Mn2Ir2Ni5 (C2/m)

This crystal was built from Fe2Co2Ni5 (C2/m) by replacing Fe by Mn, then replacing Co by Ir.

The geometry is from r2SCAN (VASP, 500 eV cutoff) under symmetry constraints. Values from PBEsol (VASP) and the machine-learned potential MACE-MPA-0 follow a separate relaxation.

Computing times, on virtual CPUs of a shared Intel Xeon server
Method | k-points | One run
r2SCAN (VASP) | 9×9×6 | not given
PBEsol (VASP) | 9×9×6 | not given
LAK (VASP) | 9×9×6 | not given
MACE-MPA-0 | n/a | under 1 s on 1 CPU
PBEsol+DMFT (w2dynamics) | 10×10×6 | 16 min on 16 CPUs
One run is the wall time to compute the 9-atom cell from scratch, at fixed geometry with those k-points, plus any analysis of its bands, orbitals and charges, which differs between methods. DMFT's k-points and times are for primitive cells, which can have fewer atoms, and one run covers its bands and all the iterations of its loop.

r2SCAN tends to overstate a metal's moments. The formation energy's elemental references include antiferromagnetic fcc Mn. Optical values are for the mean permittivity over polarisations, from direct transitions, broadened by 0.1 eV or more, and lack excitons, local fields and phonons. They have a k-mesh of their own (12×12×8), which can leave them a few per cent off. Free electrons have Gaussian fillings of 0.2 eV here, and an assumed damping of 0.1 eV. In tests on known metals, the reflectance of orange or red light was typically 5 points off, but up to 30 in coloured ones such as copper and gold. The spins were started parallel, and another order may lie lower.

The crystal is monoclinic (C2/m). Its primitive cell in POSCAR format:
Mn2Ir2Ni5
1.0
5.5152 -1.7855 0.015
5.5152 1.7855 0.015
-1.8063 0 5.5251
Mn Ir Ni
2 2 5
Direct
0.4423 0.4423 0.6777
0.5577 0.5577 0.3223
0.1174 0.1174 0.6756
0.8826 0.8826 0.3244
0 0 0
0.2204 0.2204 0.3273
0.7796 0.7796 0.6727
0.3317 0.3317 0.998
0.6683 0.6683 0.002

Formation energy (eV/atom): r2SCAN gives −0.123, PBEsol gives −0.054, MACE-MPA-0 gives −0.083
Spin moment per atom (μB): r2SCAN gives 1.18, PBEsol gives 0.62
Volume per atom (Å³): r2SCAN gives 12.10, PBEsol gives 11.54, MACE-MPA-0 gives 12.23
Reflectance at 589 nm (%): r2SCAN gives 65.5, PBEsol gives 71.4
Refractive index at 589 nm: r2SCAN gives 3.29, PBEsol gives 3.17

It has no band gap in r2SCAN, and the states at the Fermi level are mainly Ni d and Ir d. Dynamical mean-field theory (PBEsol+DMFT in w2dynamics; U = 6 eV and J = 0.76 eV on Mn d; U = 8.5 eV and J = 0.93 eV on Ni d) describes the paramagnet at 600 K. Such results depend on U and J. The paramagnet is a metal whose carriers scatter off the localised d electrons of Mn, so no mass enhancement is given. It has unscreened d moments of up to 3.3 μB.

At 0 K, MACE-MPA-0 finds no imaginary vibration in a supercell of 72 atoms.